Relaxed structures: Ag2Te2S

Films of Ag2Te2S with (010) faces were cut to different thicknesses. Each has the bulk's composition, and bare surfaces. Indices refer to the conventional cell of the ordered crystal (C2/m). The in-plane lattice was held at the bulk's, and all atoms relaxed.

Ag2Te2S (C2/m), relaxed in PBEsol:
{"group": "C2/m", "cell": {"a": 17.312, "b": 4.237, "c": 7.11, "beta": 90.31}, "sites": [["Ag", "4i", 0.0683, 0, 0.1089], ["Ag", "4i", 0.1637, 0.5, 0.6804], ["S", "4i", 0.1353, 0.5, 0.0398], ["Te", "4i", 0.0527, 0, 0.6502], ["Te", "4i", 0.2261, 0.5, 0.3061]]}

The (010) surface of Ag2Te2S (C2/m), 4.2 Å film, relaxed in PBEsol:
20
Lattice="7.1089 -0.0012 0 -0.0874 17.3124 0 0 0 15.1197" pbc="T T F"
S 0.084 2.654 5.918
S 6.938 14.657 5.918
Te 2.218 8.065 6.195
Te 4.804 9.246 6.195
Te 2.351 3.289 6.733
Te 4.671 14.022 6.733
Ag 0.907 1.024 7.425
Ag 5.234 2.872 7.447
Ag 1.787 14.439 7.447
Ag 6.114 16.287 7.425
Ag 1.831 5.783 7.673
Ag 6.158 7.631 7.695
Ag 0.864 9.68 7.695
Ag 5.191 11.528 7.673
Te 4.714 5.366 8.387
Te 2.307 11.946 8.387
Te 4.848 0.59 8.925
Te 2.174 16.721 8.925
S 6.981 6.001 9.201
S 0.04 11.31 9.201

The (010) surface of Ag2Te2S (C2/m), 4.2 Å film, relaxed in r2SCAN:
20
Lattice="7.2763 -0.045 0 -0.1959 17.3908 0 0 0 15.1197" pbc="T T F"
S -0.002 2.526 5.817
S 7.083 14.82 5.817
Te 2.246 8.109 6.173
Te 4.834 9.237 6.173
Te 2.223 3.301 6.476
Te 4.857 14.045 6.476
Ag 0.97 0.95 7.335
Ag 6.11 16.395 7.335
Ag 5.464 2.908 7.555
Ag 1.715 5.742 7.565
Ag 5.366 11.603 7.565
Ag 1.617 14.438 7.555
Ag 6.208 7.7 7.784
Ag 0.872 9.646 7.784
Te 4.955 5.349 8.644
Te 2.125 11.997 8.644
Te 4.932 0.541 8.946
Te 2.148 16.804 8.946
S 7.18 6.125 9.303
S -0.1 11.221 9.303

The (010) surface of Ag2Te2S (C2/m), 6.4 Å film, relaxed in PBEsol:
30
Lattice="7.1089 -0.0012 0 -0.0874 17.3124 0 0 0 17.2395" pbc="T T F"
Te 2.887 6.92 5.96
Te 4.134 10.392 5.96
S 1.327 2.218 6.204
S 5.695 15.093 6.204
Te 2.685 4.101 6.973
Te 4.336 13.21 6.973
Ag 6.356 2.732 7.198
Ag 5.079 8.128 7.151
Ag 1.942 9.183 7.151
Ag 0.665 14.58 7.198
Te 4.576 1.187 8.62
Ag 1.656 1.455 8.62
Te 5.311 4.826 8.62
Ag 2.143 6.688 8.62
S 6.608 6.919 8.62
S 0.414 10.392 8.62
Ag 4.878 10.623 8.62
Te 1.71 12.485 8.62
Ag 5.366 15.856 8.62
Te 2.445 16.124 8.62
Ag 6.356 2.732 10.041
Ag 0.665 14.58 10.041
Ag 5.079 8.128 10.089
Ag 1.942 9.183 10.089
Te 2.685 4.101 10.267
Te 4.336 13.21 10.267
S 1.327 2.218 11.036
S 5.695 15.093 11.036
Te 2.887 6.92 11.28
Te 4.134 10.392 11.28

The (010) surface of Ag2Te2S (C2/m), 8.5 Å film, relaxed in PBEsol:
40
Lattice="7.1089 -0.0012 0 -0.0874 17.3124 0 0 0 19.3592" pbc="T T F"
Te 2.488 7.694 5.902
Te 4.533 9.617 5.902
S 0.202 3.008 6.271
S 6.82 14.303 6.271
Te 2.15 4.446 6.698
Te 4.871 12.865 6.698
Ag 5.014 3.399 7.08
Ag 2.008 13.912 7.08
Ag 0.702 1.244 7.82
Ag 5.713 8.195 7.767
Ag 1.309 9.117 7.767
Ag 6.32 16.067 7.82
Te 4.717 0.823 8.268
Te 2.304 16.488 8.268
Ag 2.08 6.535 8.605
Ag 4.941 10.776 8.605
Te 4.556 5.265 8.973
Te 2.465 12.046 8.973
S 6.689 6.537 9.162
S 0.333 10.774 9.162
S 0.376 2.118 10.197
S 6.645 15.193 10.197
Te 2.509 3.39 10.386
Te 4.512 13.921 10.386
Ag 4.985 2.12 10.754
Ag 2.037 15.191 10.754
Te 2.348 7.832 11.091
Te 4.674 9.479 11.091
Ag 6.364 7.411 11.539
Ag 0.658 9.9 11.539
Ag 1.352 0.46 11.592
Ag 5.669 16.851 11.592
Ag 2.051 5.256 12.28
Ag 4.97 12.055 12.28
Te 4.915 4.209 12.661
Te 2.107 13.103 12.661
S 6.863 5.647 13.088
S 0.158 11.664 13.088
Te 4.577 0.961 13.457
Te 2.444 16.35 13.457

The (010) surface of Ag2Te2S (C2/m), 8.5 Å film, relaxed in r2SCAN:
40
Lattice="7.2763 -0.045 0 -0.1959 17.3908 0 0 0 19.3592" pbc="T T F"
Te 2.438 7.761 5.902
Te 4.642 9.585 5.902
S 0.446 3.124 5.963
S 6.635 14.222 5.963
Te 2.25 4.697 6.454
Te 4.83 12.649 6.454
Ag 5.668 3.393 7.226
Ag 1.413 13.952 7.226
Ag 0.807 1.291 7.566
Ag 6.273 16.055 7.566
Ag 5.753 8.37 7.987
Ag 1.328 8.976 7.987
Te 4.819 0.777 8.184
Te 2.262 16.568 8.184
Ag 1.98 6.254 8.793
Ag 5.1 11.092 8.793
Te 4.72 5.235 8.94
Te 2.36 12.111 8.94
S 6.758 6.583 9.308
S 0.322 10.763 9.308
S 0.42 2.067 10.051
S 6.66 15.279 10.051
Te 2.458 3.416 10.42
Te 4.622 13.93 10.42
Ag 5.198 2.397 10.567
Ag 1.882 14.949 10.567
Te 2.36 7.873 11.176
Te 4.721 9.473 11.176
Ag 1.426 0.28 11.372
Ag 5.655 17.066 11.372
Ag 6.371 7.36 11.793
Ag 0.709 9.986 11.793
Ag 1.511 5.257 12.133
Ag 5.57 12.089 12.133
Te 4.928 3.953 12.905
Te 2.152 13.393 12.905
S 6.733 5.526 13.396
S 0.348 11.82 13.396
Te 4.74 0.889 13.457
Te 2.34 16.457 13.457
